Crystal record: Au3Ag3Bi2 (Pmm2)

Au3Ag3Bi2 was modelled from Au3Ag3Sn2 (Pmm2; itself made from Ag3Sn by substitution) by replacing Sn by Bi.

PBEsol: plane-wave DFT (VASP), gave the structure

Computing times, on virtual CPUs of a shared server
Method | k-points | One run
PBEsol (VASP) | 12×4×7 | 3.9 min on 2 CPUs
r2SCAN (VASP) | 12×4×7 | 3.4 min on 8 CPUs
One run is the wall time to compute the 8-atom cell from scratch, at fixed geometry with those k-points, plus any analysis of its bands, orbitals and charges, which differs between methods.

A machine-learned potential finds that this structure, once disturbed, distorts and gains at least 108 meV per atom. The density of states is a broadened average over interpolated bands, and can be 20% or more from the value at the Fermi level itself.

The crystal is orthorhombic (Pmm2). Its primitive cell in extended XYZ format, in Å:
8
Lattice="0 3.2362 0 9.2158 0 0 0 0 -5.4674" pbc="T T T"
Ag 2.555 1.618 -4.538
Ag 6.661 1.618 -4.538
Ag 4.608 1.618 -2.626
Bi 0 0 -0.005
Bi 0 1.618 -2.74
Au 4.608 0 -0.062
Au 2.451 0 -1.857
Au 6.764 0 -1.857

In PBEsol it is unstable against its elements.

Property | PBEsol
Formation energy (eV/atom) | 0.146
Volume per atom (Å³) | 20.38
Density of states at E_F (states/eV per atom) | 0.35

It has no band gap in PBEsol. The machine-learned potential PET-MAD-S 1.6 has no result, as its cell changes shape by over a third as it relaxes.